Relaxed structures: HfTiGa4

One point defect at a time was put into HfTiGa4: Ti vacancy; Hf-on-Ga antisite (next to 6 Ga, 2 Hf and 4 Ti); Hf vacancy. The perfect cell has 24 atoms. Its lattice was held, and the atoms relaxed.

A neutral Ti vacancy in HfTiGa4 (I-4m2), 24-atom cell, relaxed in PBEsol:
23
Lattice="-3.9493 3.9493 0 3.9493 3.9493 0 1.9746 1.9746 -12.3367" pbc="T T T"
Ga 1.975 7.899 -12.328
Hf 3.931 3.943 -10.423
Hf 0.019 3.956 -10.423
Ga -1.985 5.911 -10.046
Ga 1.985 5.937 -10.046
Ga 1.975 3.949 -8.255
Ga 1.975 7.899 -8.253
Ti 0 5.924 -7.988
Ti 3.949 5.924 -7.926
Ga 1.916 1.98 -6.078
Ga -0.003 3.887 -6.063
Ga 3.953 4.012 -6.063
Ga 2.034 5.919 -6.078
Ti 0 5.924 -4.362
Ga -1.975 3.949 -4.128
Ga 1.975 3.949 -4.126
Ga -0.002 3.898 -2.32
Ga 3.952 4 -2.32
Hf -1.931 5.925 -1.989
Hf 1.931 5.922 -1.989
Ga 0 1.975 -0.051
Ga -1.975 3.949 -0.049
Ga 1.975 3.949 -0.04

A neutral Hf-on-Ga antisite (next to 6 Ga, 2 Hf and 4 Ti) in HfTiGa4 (I-4m2), 24-atom cell, relaxed in PBEsol:
24
Lattice="-3.9493 3.9493 0 3.9493 3.9493 0 1.9746 1.9746 -12.3367" pbc="T T T"
Ga 1.975 7.899 -12.331
Hf 3.938 3.945 -10.464
Hf 0.011 3.954 -10.464
Ga 1.97 1.981 -10.077
Ga 1.979 5.918 -10.077
Ga 1.975 7.899 -8.327
Hf 1.975 3.949 -8.133
Ti 0 5.924 -7.973
Ti 3.949 5.924 -7.968
Ga -1.972 5.86 -6.15
Ga 1.972 5.988 -6.15
Ga -0.01 3.952 -6.122
Ga 0.01 7.896 -6.122
Ti 0 1.975 -4.308
Ti 0 5.924 -4.29
Ga -1.975 3.949 -4.083
Ga 1.975 3.949 -4.093
Ga 0.005 3.938 -2.252
Ga 3.945 3.96 -2.252
Hf -1.966 5.928 -1.967
Hf 1.966 5.92 -1.967
Ga 0 1.975 -0.056
Ga -1.975 3.949 -0.047
Ga 1.975 3.949 -0.03

A neutral Hf vacancy in HfTiGa4 (I-4m2), 24-atom cell, relaxed in PBEsol:
23
Lattice="-3.9493 3.9493 0 3.9493 3.9493 0 1.9746 1.9746 -12.3367" pbc="T T T"
Ga 1.894 3.941 -12.187
Ga 0.011 5.858 -12.218
Ga 3.939 5.99 -12.218
Ga 2.056 7.906 -12.187
Hf 3.949 3.949 -10.394
Ga 1.975 1.975 -10.173
Ga 1.975 5.924 -10.169
Ga 1.913 3.949 -8.346
Ga 2.036 7.899 -8.346
Ti 3.951 5.875 -8.05
Ti -0.001 5.973 -8.05
Ga 1.975 1.975 -6.22
Ga 0 3.949 -6.232
Ga 3.949 3.949 -6.165
Ga 1.975 5.924 -6.21
Ti 0.009 1.997 -4.368
Ti -0.009 5.902 -4.368
Ga -1.986 3.94 -4.053
Ga 1.986 3.958 -4.053
Ga 0 3.949 -2.27
Ga 3.949 3.949 -2.261
Hf 1.975 1.975 -1.908
Hf 1.975 5.924 -1.859
